Relaxed structures: MgSc4Ir2Cu

One point defect at a time was put into MgSc4Ir2Cu: Cu-on-Mg antisite; Ir-on-Sc antisite (next to 1 Cu, 4 Ir, 3 Mg and 6 Sc); Ir vacancy. The perfect cell has 32 atoms. Its lattice was held, and the atoms relaxed.

A neutral Cu-on-Mg antisite in MgSc4Ir2Cu (R-3m), 32-atom cell, relaxed in r2SCAN:
{"group": "R-3m", "cell": {"a": 9.26, "c": 22.771}, "sites": [["Cu", "3a", 0, 0, 0], ["Cu", "3b", 0, 0, 0.5], ["Cu", "9d", 0, 0.5, 0.5], ["Ir", "6c", 0, 0, 0.2519], ["Ir", "18h", 0.0026, 0.5013, 0.2512], ["Mg", "9e", 0, 0.5, 0], ["Sc", "6c", 0, 0, 0.1262], ["Sc", "6c", 0, 0, 0.3792], ["Sc", "18h", 0.0025, 0.5012, 0.8713], ["Sc", "18h", 0.0096, 0.5048, 0.6218]]}

A neutral Cu-on-Mg antisite in MgSc4Ir2Cu (R-3m), 32-atom cell, relaxed in PBEsol:
{"group": "R-3m", "cell": {"a": 9.191, "c": 22.581}, "sites": [["Cu", "3a", 0, 0, 0], ["Cu", "3b", 0, 0, 0.5], ["Cu", "9d", 0, 0.5, 0.5], ["Ir", "6c", 0, 0, 0.2519], ["Ir", "18h", 0.0026, 0.5013, 0.2512], ["Mg", "9e", 0, 0.5, 0], ["Sc", "6c", 0, 0, 0.1262], ["Sc", "6c", 0, 0, 0.3792], ["Sc", "18h", 0.0025, 0.5012, 0.8713], ["Sc", "18h", 0.0096, 0.5048, 0.6218]]}

A neutral Ir-on-Sc antisite (next to 1 Cu, 4 Ir, 3 Mg and 6 Sc) in MgSc4Ir2Cu (R-3m), 32-atom cell, relaxed in r2SCAN:
{"group": "R3m", "cell": {"a": 9.26, "c": 22.771}, "sites": [["Cu", "3a", 0, 0, 0.4744], ["Cu", "9b", 0.0001, 0.5, 0.5056], ["Ir", "3a", 0, 0, 0.2477], ["Ir", "3a", 0, 0, 0.5815], ["Ir", "3a", 0, 0, 0.7565], ["Ir", "9b", 0.1677, 0.3354, 0.0842], ["Ir", "9b", 0.1735, 0.3471, 0.5924], ["Mg", "3a", 0, 0, 0.9985], ["Mg", "9b", 0.2097, 0.4195, 0.3285], ["Sc", "3a", 0, 0, 0.1315], ["Sc", "3a", 0, 0, 0.3661], ["Sc", "3a", 0, 0, 0.8756], ["Sc", "9b", 0.1668, 0.3336, 0.4614], ["Sc", "9b", 0.1694, 0.3387, 0.9586], ["Sc", "9b", 0.1732, 0.3464, 0.2049], ["Sc", "9b", 0.1737, 0.3475, 0.7204]]}

A neutral Ir-on-Sc antisite (next to 1 Cu, 4 Ir, 3 Mg and 6 Sc) in MgSc4Ir2Cu (R-3m), 32-atom cell, relaxed in PBEsol:
{"group": "R3m", "cell": {"a": 9.191, "c": 22.581}, "sites": [["Cu", "3a", 0, 0, 0.9755], ["Cu", "9b", 0.1672, 0.3344, 0.3389], ["Ir", "3a", 0, 0, 0.0842], ["Ir", "3a", 0, 0, 0.2561], ["Ir", "3a", 0, 0, 0.7477], ["Ir", "9b", 0.1679, 0.3358, 0.5838], ["Ir", "9b", 0.1737, 0.3474, 0.0918], ["Mg", "3a", 0, 0, 0.4987], ["Mg", "9b", 0.2046, 0.4092, 0.8291], ["Sc", "3a", 0, 0, 0.3753], ["Sc", "3a", 0, 0, 0.6314], ["Sc", "3a", 0, 0, 0.8663], ["Sc", "9b", 0.1672, 0.3345, 0.9618], ["Sc", "9b", 0.1691, 0.3383, 0.4582], ["Sc", "9b", 0.1729, 0.3458, 0.2199], ["Sc", "9b", 0.1742, 0.3484, 0.7047]]}

A neutral Ir vacancy in MgSc4Ir2Cu (R-3m), 32-atom cell, relaxed in r2SCAN:
{"group": "R3m", "cell": {"a": 9.26, "c": 22.771}, "sites": [["Cu", "3a", 0, 0, 0.5001], ["Cu", "9b", 0.1703, 0.3407, 0.8352], ["Ir", "3a", 0, 0, 0.2523], ["Ir", "9b", 0.0003, 0.5001, 0.7479], ["Ir", "9b", 0.0004, 0.5002, 0.2525], ["Mg", "3a", 0, 0, 0.0004], ["Mg", "9b", 0.0097, 0.5049, 0.9976], ["Sc", "3a", 0, 0, 0.1288], ["Sc", "3a", 0, 0, 0.3805], ["Sc", "3a", 0, 0, 0.6188], ["Sc", "3a", 0, 0, 0.8698], ["Sc", "9b", 0.0009, 0.5004, 0.8704], ["Sc", "9b", 0.0015, 0.5007, 0.3804], ["Sc", "9b", 0.0032, 0.5016, 0.6199], ["Sc", "9b", 0.0039, 0.502, 0.1297]]}

A neutral Ir vacancy in MgSc4Ir2Cu (R-3m), 32-atom cell, relaxed in PBEsol:
{"group": "R3m", "cell": {"a": 9.191, "c": 22.581}, "sites": [["Cu", "3a", 0, 0, 0.5002], ["Cu", "9b", 0.1703, 0.3406, 0.8351], ["Ir", "3a", 0, 0, 0.2522], ["Ir", "9b", 0.0004, 0.5002, 0.2525], ["Ir", "9b", 0.0005, 0.5002, 0.7478], ["Mg", "3a", 0, 0, 0.0004], ["Mg", "9b", 0.0088, 0.5044, 0.9978], ["Sc", "3a", 0, 0, 0.1286], ["Sc", "3a", 0, 0, 0.3805], ["Sc", "3a", 0, 0, 0.6193], ["Sc", "3a", 0, 0, 0.8696], ["Sc", "9b", 0.0004, 0.5002, 0.8704], ["Sc", "9b", 0.0023, 0.5012, 0.3804], ["Sc", "9b", 0.003, 0.5015, 0.1296], ["Sc", "9b", 0.003, 0.5015, 0.62]]}
